Computed properties of Mg2In3AlO8 (R-3m)

The starting structure is that of MgIn2O4 (Fd-3m), with 1/4 of the In replaced by Al in one ordered arrangement.

Structure relaxed by PBEsol in the program VASP. Also run on that structure: the hybrid HSE06@PBE (GPAW). Relaxed separately: the machine-learned potential MACE-MPA-0.

Computing times, on virtual CPUs of a shared server
Method | k-points | One run
PBEsol (VASP) | 5×5×5 | not given
r2SCAN (VASP) | 5×5×5 | not given
HSE06@PBE (GPAW) | 3×3×3 | 3.8 min on 4 CPUs
MACE-MPA-0 | n/a | under 1 s on 1 CPU
One run is the wall time to compute the 14-atom cell from scratch, at fixed geometry with those k-points, plus any analysis of its bands, orbitals and charges, which differs between methods.

Band gap (eV): PBEsol gives 2.11, HSE06@PBE gives 3.71
Formation energy (eV/atom): PBEsol gives −2.206, MACE-MPA-0 gives −2.252
Volume per atom (Å³): PBEsol gives 12.00, MACE-MPA-0 gives 12.32
Bulk modulus (GPa): MACE-MPA-0 gives 140
Harmonic-mean electron mass (m_e): PBEsol gives 0.269
Harmonic-mean hole mass (m_e): PBEsol gives 1.30

In PBEsol the gap is direct; the valence edge is mainly O p; the conduction edge is mainly O s and In s.

At 0 K, MACE-MPA-0 finds no imaginary vibration at the zone centre.

The crystal is trigonal (R-3m). Its primitive cell in POSCAR format:
Mg2In3AlO8
1.0
3.1106 1.7959 5.0138
-3.1106 1.7959 5.0138
0 -3.5919 5.0138
O Mg Al In
8 2 1 3
Direct
0.2438 0.2438 0.2438
0.7731 0.2234 0.7731
0.2234 0.7731 0.7731
0.7731 0.7731 0.2234
0.7766 0.2269 0.2269
0.2269 0.2269 0.7766
0.7562 0.7562 0.7562
0.2269 0.7766 0.2269
0.6263 0.6263 0.6263
0.3737 0.3737 0.3737
0 0 0
0 0.5 0
0 0 0.5
0.5 0 0